CdZn7S6Se2 (P3m1)

The starting structure is that of ZnS (P6_3mc), with 1/8 of the Zn replaced by Cd and 1/4 of the S replaced by Se in one ordered arrangement.

Structure relaxed by r2SCAN in our DFT code. Also run on that structure: the hybrid HSE06 (our DFT code).

Computing times, on virtual CPUs of a shared AMD EPYC server
Method | k-points | One run
r2SCAN (our DFT code) | 7×7×1 | 66 s on 1 CPU
rMGGAC (VASP) | 7×7×1 | not given
GLLB-SC (GPAW) | 7×7×1 | not given
DD-RSH-CAM (VASP) | 4×4×1 | not given
HSE06 (our DFT code) | 4×4×1 | 81 s on 2 CPUs
One run is the wall time to compute the 16-atom cell from scratch, at fixed geometry with those k-points, plus any analysis of its bands, orbitals and charges, which differs between methods. One run of DD-RSH-CAM (VASP) leaves out the run for its permittivity. Semilocal runs correct the energies, forces and stresses of HSE06 (our DFT code) for a coarse k-mesh, and a single run's time leaves them out.

The formation energy's elemental references include the S8 molecule. For the thermal conductivity, force constants were fitted to randomly displaced supercells, with k-meshes of their own, for the phonons' Boltzmann equation with three-phonon, four-phonon and isotope scattering. The crystal is perfect, ordered and at its 0 K volume, and conduction and scattering by electrons are left out. With r2SCAN or PBEsol, half of about 90 measured crystals came within a fifth and nine in ten within a factor of 2, not counting the softest and most anharmonic, for which no value is given. A random alloy can conduct several times less than an ordered one, and tens of times less if its masses differ widely. A learned potential lacks long-range dipole forces, and is typically 10 to 25% from DFT. The HSE06 k-mesh is coarse, which can put its gap about 0.05 eV off.

The crystal is trigonal (P3m1). Its primitive cell in extended XYZ format, in Å:
16
Lattice="3.8929 0 0 -1.9464 3.3713 0 0 0 25.6375" pbc="T T T"
S 1.946 1.124 12.114
S 0 2.248 5.434
S 0 0 9.027
S 0 0 2.37
S 0 0 21.597
S 0 0 15.186
Zn 1.946 1.124 9.775
Zn 0 2.248 3.105
Zn 0 0 0.045
Zn 1.946 1.124 22.333
Zn 0 2.248 15.923
Zn 0 0 19.271
Zn 0 0 12.851
Se 1.946 1.124 24.788
Se 0 2.248 18.376
Cd 0 0 6.495

Band gap (eV): r2SCAN gives 1.90, HSE06 gives 2.48
Formation energy (eV/atom): r2SCAN gives −0.918
Volume per atom (Å³): r2SCAN gives 21.03
Mean lattice thermal conductivity at 300 K (W/(m K)): r2SCAN gives 10.4

In r2SCAN the gap is direct; the conduction edge is mainly Zn s and S s. LDA in the program GPAW disagrees on the band gap, giving 1.16 eV. Local-orbital PBEsol in the program CP2K disagrees on the band gap, giving 1.19 eV.

At 0 K, r2SCAN finds no imaginary vibration at the zone centre.